Relaxed structures: NaMg2InSe4

In NaMg2InSe4, a fraction x of the Se atoms was replaced by S. Every composition used one cell of 8 atoms with 4 of these sites, and the atoms and the lattice relaxed.

NaMg2InSe4 (I-42m), relaxed in vdW-DF3-opt2 (Quantum ESPRESSO):
{"group": "I-42m", "cell": {"a": 6.246, "c": 11.646}, "sites": [["In", "2b", 0, 0, 0.5], ["Mg", "4d", 0, 0.5, 0.25], ["Na", "2a", 0, 0, 0], ["Se", "8i", 0.2369, 0.2369, 0.6336]]}

NaMg2InSe3S (Cm), relaxed in PBEsol (our DFT code):
{"group": "Cm", "cell": {"a": 8.793, "b": 8.674, "c": 7.131, "beta": 127.25}, "sites": [["In", "2a", 0.4956, 0, 0.0014], ["Mg", "4b", 0.4953, 0.2425, 0.4931], ["Na", "2a", 0.0213, 0, 0.0183], ["S", "2a", 0.4043, 0, 0.2694], ["Se", "2a", 0.3642, 0.5, 0.2631], ["Se", "4b", 0.362, 0.2386, 0.7308]]}

NaMg2InSe3S (Cm), relaxed in r2SCAN (our DFT code):
{"group": "Cm", "cell": {"a": 8.769, "b": 8.661, "c": 7.184, "beta": 126.87}, "sites": [["In", "2a", 0.4958, 0, 0.002], ["Mg", "4b", 0.4956, 0.2426, 0.4933], ["Na", "2a", 0.0198, 0, 0.0163], ["S", "2a", 0.4037, 0, 0.2692], ["Se", "2a", 0.3646, 0.5, 0.2631], ["Se", "4b", 0.3624, 0.2384, 0.7314]]}

NaMg2InSe2S2 (Fmm2), relaxed in PBEsol (our DFT code):
{"group": "Fmm2", "cell": {"a": 8.509, "b": 8.746, "c": 11.215}, "sites": [["In", "4a", 0, 0, 0.4986], ["Mg", "8b", 0.25, 0.25, 0.2571], ["Na", "4a", 0, 0, 0.9812], ["S", "8c", 0, 0.2281, 0.3675], ["Se", "8d", 0.2423, 0, 0.6355]]}

NaMg2InSe2S2 (Fmm2), relaxed in r2SCAN (our DFT code):
{"group": "Fmm2", "cell": {"a": 8.505, "b": 8.721, "c": 11.35}, "sites": [["In", "4a", 0, 0, 0.4981], ["Mg", "8b", 0.25, 0.25, 0.2568], ["Na", "4a", 0, 0, 0.9832], ["S", "8c", 0, 0.2288, 0.3674], ["Se", "8d", 0.2416, 0, 0.6351]]}

NaMg2InSe2S2 (Fmm2), relaxed in vdW-DF3-opt2 (Quantum ESPRESSO):
{"group": "Fmm2", "cell": {"a": 8.504, "b": 8.738, "c": 11.35}, "sites": [["In", "4a", 0, 0, 0.4988], ["Mg", "8b", 0.25, 0.25, 0.257], ["Na", "4a", 0, 0, 0.9815], ["S", "8c", 0, 0.2295, 0.3675], ["Se", "8d", 0.244, 0, 0.6353]]}

NaMg2InSeS3 (Cm), relaxed in PBEsol (our DFT code):
{"group": "Cm", "cell": {"a": 8.468, "b": 8.588, "c": 6.936, "beta": 126.9}, "sites": [["In", "2a", 0.4945, 0, 0.9987], ["Mg", "4b", 0.0019, 0.2577, 0.5071], ["Na", "2a", 0.0032, 0, 0.9807], ["S", "2a", 0.4, 0, 0.2727], ["S", "4b", 0.3627, 0.2308, 0.733], ["Se", "2a", 0.3731, 0.5, 0.2676]]}

NaMg2InSeS3 (Cm), relaxed in r2SCAN (our DFT code):
{"group": "Cm", "cell": {"a": 8.456, "b": 8.566, "c": 6.989, "beta": 126.53}, "sites": [["In", "2a", 0.4941, 0, 0.9982], ["Mg", "4b", 0.0019, 0.2575, 0.5068], ["Na", "2a", 0.0036, 0, 0.9826], ["S", "2a", 0.3999, 0, 0.2723], ["S", "4b", 0.363, 0.2312, 0.7331], ["Se", "2a", 0.3725, 0.5, 0.2669]]}

NaMg2InS4 (I-42m), relaxed in PBEsol (our DFT code):
{"group": "I-42m", "cell": {"a": 5.956, "c": 10.987}, "sites": [["In", "2b", 0, 0, 0.5], ["Mg", "4d", 0, 0.5, 0.25], ["Na", "2a", 0, 0, 0], ["S", "8i", 0.2336, 0.2336, 0.6345]]}

NaMg2InS4 (I-42m), relaxed in r2SCAN (our DFT code):
{"group": "I-42m", "cell": {"a": 5.944, "c": 11.121}, "sites": [["In", "2b", 0, 0, 0.5], ["Mg", "4d", 0, 0.5, 0.25], ["Na", "2a", 0, 0, 0], ["S", "8i", 0.2338, 0.2338, 0.6344]]}
